Relaxed structures: CoRh2S4

The amount of As in CoRh2S4 was varied, by putting it in place of one S atom in cells of 28 and 14 atoms. In each cell the atoms and the lattice relaxed.

CoRh2S4 (Fd-3m), relaxed in HSE06:
{"group": "Fd-3m", "origin": 2, "cell": {"a": 9.565}, "sites": [["Co", "8a", 0.125, 0.125, 0.125], ["Rh", "16d", 0, 0, 0.5], ["S", "32e", 0.0036, 0.0036, 0.7464]]}

As substituting for S in CoRh2S4 (Fd-3m), 6.25% As, relaxed in PBEsol:
28
Lattice="-4.7822 -0.0315 -4.7822 -4.7523 0 4.7523 0.0314 9.537 0.0314" pbc="T T T"
Rh -3.617 1.138 -3.617
Rh -5.902 8.314 -3.573
S -3.563 8.337 -3.563
S -3.545 3.528 -3.545
S -5.958 5.938 -3.499
Co -2.344 7.171 -2.344
As -6.014 3.48 -1.262
S -3.577 1.245 -1.244
Rh -1.2 1.182 -1.2
Rh -3.6 3.634 -1.164
S -1.191 3.557 -1.191
S -8.252 5.938 -1.205
S -5.945 8.304 -1.192
Rh -5.861 5.896 -1.109
S -3.531 5.961 -1.145
Rh -8.325 8.314 -1.15
S -1.139 8.373 -1.139
Co -4.762 -0.013 -0.009
Co 0.01 4.769 0.01
S -1.173 1.144 1.134
S -5.996 1.245 1.176
Rh -5.916 3.634 1.152
S -3.589 3.603 1.164
Rh -3.561 5.94 1.192
S -5.898 5.961 1.221
S -3.502 8.308 1.25
Co -2.482 2.264 2.271
S -3.618 1.144 3.579

As substituting for S in CoRh2S4 (Fd-3m), 6.25% As, relaxed in r2SCAN:
28
Lattice="-4.8267 -0.0238 -4.8267 -4.8026 0 4.8026 0.0237 9.6231 0.0237" pbc="T T T"
Rh -3.632 1.165 -3.632
S -3.577 3.566 -3.577
Rh -5.982 8.395 -3.607
S -3.612 8.423 -3.612
S -6.021 6.013 -3.545
Co -2.381 7.222 -2.381
As -6.056 3.541 -1.254
S -3.595 1.247 -1.248
Rh -1.208 1.19 -1.208
Rh -3.633 3.636 -1.201
S -1.186 3.581 -1.186
S -8.348 6.013 -1.219
Rh -5.965 5.968 -1.162
S -3.595 6.002 -1.157
Rh -8.409 8.395 -1.18
S -6.014 8.412 -1.212
S -1.154 8.438 -1.154
Co -4.809 -0.01 -0.006
Co 0.007 4.814 0.007
S -6.05 1.247 1.207
S -1.168 1.163 1.157
Rh -6.003 3.636 1.169
S -3.637 3.649 1.166
S -5.96 6.002 1.207
Rh -3.598 6.011 1.205
S -3.544 8.393 1.259
Co -2.501 2.303 2.302
S -3.646 1.163 3.635

As substituting for S in CoRh2S4 (Fd-3m), 12.5% As, relaxed in PBEsol:
14
Lattice="-0.0006 4.7553 -4.7553 0.0514 4.8062 4.8061 4.7553 -4.7553 0.0006" pbc="T T T"
S 3.581 1.148 -3.607
S 1.147 3.581 -3.607
Co 2.323 2.324 -2.431
S 1.148 1.148 -1.174
S 1.244 6 -1.21
S 3.644 -1.111 -1.11
As 3.619 3.619 -1.136
Co 0.062 4.817 0.062
Rh 1.181 1.181 1.181
S 3.545 1.245 1.245
S 1.245 3.545 1.245
Rh 3.583 3.583 1.345
Rh 3.584 1.345 3.584
Rh 1.345 3.583 3.583

As substituting for S in CoRh2S4 (Fd-3m), 12.5% As, relaxed in r2SCAN (doubtful: this method may have relaxed the cell to another structure than the given one):
14
Lattice="0.0002 4.8046 -4.8048 0.0448 4.8498 4.8498 4.8048 -4.8046 -0.0002" pbc="T T T"
S 3.651 1.179 -3.626
S 1.179 3.651 -3.626
Co 2.33 2.33 -2.475
S 3.641 -1.164 -1.164
S 1.179 1.179 -1.153
As 3.608 3.607 -1.197
S 1.277 6.082 -1.197
Co 0.03 4.835 0.03
Rh 1.207 1.208 1.207
Rh 3.655 3.655 1.238
S 3.608 1.277 1.277
S 1.277 3.608 1.277
Rh 3.655 1.238 3.655
Rh 1.238 3.655 3.655
